Relaxed structures: BeTe

In BeTe, a fraction x of the Te atoms was replaced by S. Every composition used one cell of 8 atoms with 4 of these sites, and the atoms and the lattice relaxed.

Be2TeS (P-4m2), relaxed in LDA (Quantum ESPRESSO):
{"group": "P-4m2", "cell": {"a": 3.673, "c": 5.161}, "sites": [["Be", "2g", 0, 0.5, 0.286], ["S", "1c", 0.5, 0.5, 0.5], ["Te", "1a", 0, 0, 0]]}
